Relaxed structures: Cd4ZnSeTe4

In Cd4ZnSeTe4, every Zn atom was replaced by Be, Mg or Hg. Each began in the structure of Cd4ZnSeTe4, and the atoms and the lattice relaxed within its symmetry.

Cd4ZnSeTe4 (I-4m2), relaxed in LDA (VASP):
{"group": "I-4m2", "cell": {"a": 4.426, "c": 31.314}, "sites": [["Cd", "4e", 0, 0, 0.2042], ["Cd", "4e", 0, 0, 0.4015], ["Se", "2d", 0, 0.5, 0.75], ["Te", "4f", 0, 0.5, 0.1514], ["Te", "4f", 0, 0.5, 0.5453], ["Zn", "2a", 0, 0, 0]]}

Cd4ZnSeTe4 (I-4m2), relaxed in SOGGA (VASP):
{"group": "I-4m2", "cell": {"a": 4.455, "c": 31.541}, "sites": [["Cd", "4e", 0, 0, 0.2042], ["Cd", "4e", 0, 0, 0.4015], ["Se", "2d", 0, 0.5, 0.75], ["Te", "4f", 0, 0.5, 0.1513], ["Te", "4f", 0, 0.5, 0.5452], ["Zn", "2a", 0, 0, 0]]}

Cd4ZnSeTe4 (I-4m2), relaxed in r2SCAN+rVV10+SOC (our DFT code):
{"group": "I-4m2", "cell": {"a": 4.484, "c": 31.791}, "sites": [["Cd", "4e", 0, 0, 0.2044], ["Cd", "4e", 0, 0, 0.4014], ["Se", "2d", 0, 0.5, 0.75], ["Te", "4f", 0, 0.5, 0.1515], ["Te", "4f", 0, 0.5, 0.5452], ["Zn", "2a", 0, 0, 0]]}

Cd4ZnSeTe4 (I-4m2), relaxed in HISS (our DFT code):
{"group": "I-4m2", "cell": {"a": 4.491, "c": 31.876}, "sites": [["Cd", "4e", 0, 0, 0.2043], ["Cd", "4e", 0, 0, 0.4012], ["Se", "2d", 0, 0.5, 0.75], ["Te", "4f", 0, 0.5, 0.1516], ["Te", "4f", 0, 0.5, 0.5456], ["Zn", "2a", 0, 0, 0]]}

Cd4ZnSeTe4 (I-4m2), relaxed in vdW-DF (SIESTA):
{"group": "I-4m2", "cell": {"a": 4.616, "c": 32.731}, "sites": [["Cd", "4e", 0, 0, 0.2042], ["Cd", "4e", 0, 0, 0.4014], ["Se", "2d", 0, 0.5, 0.75], ["Te", "4f", 0, 0.5, 0.1514], ["Te", "4f", 0, 0.5, 0.5453], ["Zn", "2a", 0, 0, 0]]}

Cd4BeSeTe4 (I-4m2), relaxed in PBEsol (our DFT code):
{"group": "I-4m2", "cell": {"a": 4.376, "c": 31.642}, "sites": [["Be", "2a", 0, 0, 0], ["Cd", "4e", 0, 0, 0.2028], ["Cd", "4e", 0, 0, 0.4057], ["Se", "2d", 0, 0.5, 0.75], ["Te", "4f", 0, 0.5, 0.1485], ["Te", "4f", 0, 0.5, 0.5394]]}

Cd4BeSeTe4 (I-4m2), relaxed in r2SCAN (our DFT code):
{"group": "I-4m2", "cell": {"a": 4.416, "c": 32.009}, "sites": [["Be", "2a", 0, 0, 0], ["Cd", "4e", 0, 0, 0.2029], ["Cd", "4e", 0, 0, 0.4055], ["Se", "2d", 0, 0.5, 0.75], ["Te", "4f", 0, 0.5, 0.1487], ["Te", "4f", 0, 0.5, 0.5397]]}

Cd4BeSeTe4 (I-4m2), relaxed in LDA (VASP):
{"group": "I-4m2", "cell": {"a": 4.339, "c": 31.298}, "sites": [["Be", "2a", 0, 0, 0], ["Cd", "4e", 0, 0, 0.2028], ["Cd", "4e", 0, 0, 0.4056], ["Se", "2d", 0, 0.5, 0.75], ["Te", "4f", 0, 0.5, 0.1486], ["Te", "4f", 0, 0.5, 0.5395]]}

Cd4BeSeTe4 (I-4m2), relaxed in SOGGA (VASP):
{"group": "I-4m2", "cell": {"a": 4.362, "c": 31.546}, "sites": [["Be", "2a", 0, 0, 0], ["Cd", "4e", 0, 0, 0.2027], ["Cd", "4e", 0, 0, 0.4058], ["Se", "2d", 0, 0.5, 0.75], ["Te", "4f", 0, 0.5, 0.1484], ["Te", "4f", 0, 0.5, 0.5393]]}

Cd4BeSeTe4 (I-4m2), relaxed in r2SCAN+rVV10+SOC (our DFT code):
{"group": "I-4m2", "cell": {"a": 4.389, "c": 31.856}, "sites": [["Be", "2a", 0, 0, 0], ["Cd", "4e", 0, 0, 0.203], ["Cd", "4e", 0, 0, 0.4055], ["Se", "2d", 0, 0.5, 0.75], ["Te", "4f", 0, 0.5, 0.1487], ["Te", "4f", 0, 0.5, 0.5396]]}

Cd4MgSeTe4 (I-4m2), relaxed in PBEsol (our DFT code):
{"group": "I-4m2", "cell": {"a": 4.534, "c": 31.838}, "sites": [["Cd", "4e", 0, 0, 0.2056], ["Cd", "4e", 0, 0, 0.3975], ["Mg", "2a", 0, 0, 0], ["Se", "2d", 0, 0.5, 0.75], ["Te", "4f", 0, 0.5, 0.1541], ["Te", "4f", 0, 0.5, 0.5506]]}

Cd4MgSeTe4 (I-4m2), relaxed in r2SCAN (our DFT code):
{"group": "I-4m2", "cell": {"a": 4.574, "c": 32.111}, "sites": [["Cd", "4e", 0, 0, 0.2056], ["Cd", "4e", 0, 0, 0.3979], ["Mg", "2a", 0, 0, 0], ["Se", "2d", 0, 0.5, 0.75], ["Te", "4f", 0, 0.5, 0.1539], ["Te", "4f", 0, 0.5, 0.5499]]}

Cd4MgSeTe4 (I-4m2), relaxed in LDA (VASP):
{"group": "I-4m2", "cell": {"a": 4.491, "c": 31.507}, "sites": [["Cd", "4e", 0, 0, 0.2056], ["Cd", "4e", 0, 0, 0.3975], ["Mg", "2a", 0, 0, 0], ["Se", "2d", 0, 0.5, 0.75], ["Te", "4f", 0, 0.5, 0.1541], ["Te", "4f", 0, 0.5, 0.5506]]}

Cd4MgSeTe4 (I-4m2), relaxed in SOGGA (VASP):
{"group": "I-4m2", "cell": {"a": 4.522, "c": 31.736}, "sites": [["Cd", "4e", 0, 0, 0.2056], ["Cd", "4e", 0, 0, 0.3975], ["Mg", "2a", 0, 0, 0], ["Se", "2d", 0, 0.5, 0.75], ["Te", "4f", 0, 0.5, 0.1541], ["Te", "4f", 0, 0.5, 0.5506]]}

Cd4MgSeTe4 (I-4m2), relaxed in r2SCAN+rVV10+SOC (our DFT code):
{"group": "I-4m2", "cell": {"a": 4.55, "c": 31.911}, "sites": [["Cd", "4e", 0, 0, 0.2057], ["Cd", "4e", 0, 0, 0.3977], ["Mg", "2a", 0, 0, 0], ["Se", "2d", 0, 0.5, 0.75], ["Te", "4f", 0, 0.5, 0.1541], ["Te", "4f", 0, 0.5, 0.5501]]}

Cd4HgSeTe4 (I-4m2), relaxed in PBEsol (our DFT code):
{"group": "I-4m2", "cell": {"a": 4.545, "c": 31.898}, "sites": [["Cd", "4e", 0, 0, 0.2059], ["Cd", "4e", 0, 0, 0.3968], ["Hg", "2a", 0, 0, 0], ["Se", "2d", 0, 0.5, 0.75], ["Te", "4f", 0, 0.5, 0.1546], ["Te", "4f", 0, 0.5, 0.5518]]}

Cd4HgSeTe4 (I-4m2), relaxed in r2SCAN (our DFT code):
{"group": "I-4m2", "cell": {"a": 4.59, "c": 32.221}, "sites": [["Cd", "4e", 0, 0, 0.206], ["Cd", "4e", 0, 0, 0.3967], ["Hg", "2a", 0, 0, 0], ["Se", "2d", 0, 0.5, 0.75], ["Te", "4f", 0, 0.5, 0.1547], ["Te", "4f", 0, 0.5, 0.5519]]}

Cd4HgSeTe4 (I-4m2), relaxed in LDA (VASP):
{"group": "I-4m2", "cell": {"a": 4.502, "c": 31.575}, "sites": [["Cd", "4e", 0, 0, 0.2059], ["Cd", "4e", 0, 0, 0.3967], ["Hg", "2a", 0, 0, 0], ["Se", "2d", 0, 0.5, 0.75], ["Te", "4f", 0, 0.5, 0.1547], ["Te", "4f", 0, 0.5, 0.552]]}

Cd4HgSeTe4 (I-4m2), relaxed in SOGGA (VASP):
{"group": "I-4m2", "cell": {"a": 4.532, "c": 31.777}, "sites": [["Cd", "4e", 0, 0, 0.2058], ["Cd", "4e", 0, 0, 0.3968], ["Hg", "2a", 0, 0, 0], ["Se", "2d", 0, 0.5, 0.75], ["Te", "4f", 0, 0.5, 0.1546], ["Te", "4f", 0, 0.5, 0.5517]]}

Cd4HgSeTe4 (I-4m2), relaxed in r2SCAN+rVV10+SOC (our DFT code):
{"group": "I-4m2", "cell": {"a": 4.56, "c": 31.972}, "sites": [["Cd", "4e", 0, 0, 0.206], ["Cd", "4e", 0, 0, 0.397], ["Hg", "2a", 0, 0, 0], ["Se", "2d", 0, 0.5, 0.75], ["Te", "4f", 0, 0.5, 0.1546], ["Te", "4f", 0, 0.5, 0.5515]]}

Cd4HgSeTe4 (I-4m2), relaxed in HISS (our DFT code):
{"group": "I-4m2", "cell": {"a": 4.56, "c": 32.124}, "sites": [["Cd", "4e", 0, 0, 0.2057], ["Cd", "4e", 0, 0, 0.3971], ["Hg", "2a", 0, 0, 0], ["Se", "2d", 0, 0.5, 0.75], ["Te", "4f", 0, 0.5, 0.1544], ["Te", "4f", 0, 0.5, 0.5514]]}

Cd4HgSeTe4 (I-4m2), relaxed in vdW-DF (SIESTA):
{"group": "I-4m2", "cell": {"a": 4.688, "c": 32.982}, "sites": [["Cd", "4e", 0, 0, 0.2058], ["Cd", "4e", 0, 0, 0.3967], ["Hg", "2a", 0, 0, 0], ["Se", "2d", 0, 0.5, 0.75], ["Te", "4f", 0, 0.5, 0.1546], ["Te", "4f", 0, 0.5, 0.5516]]}
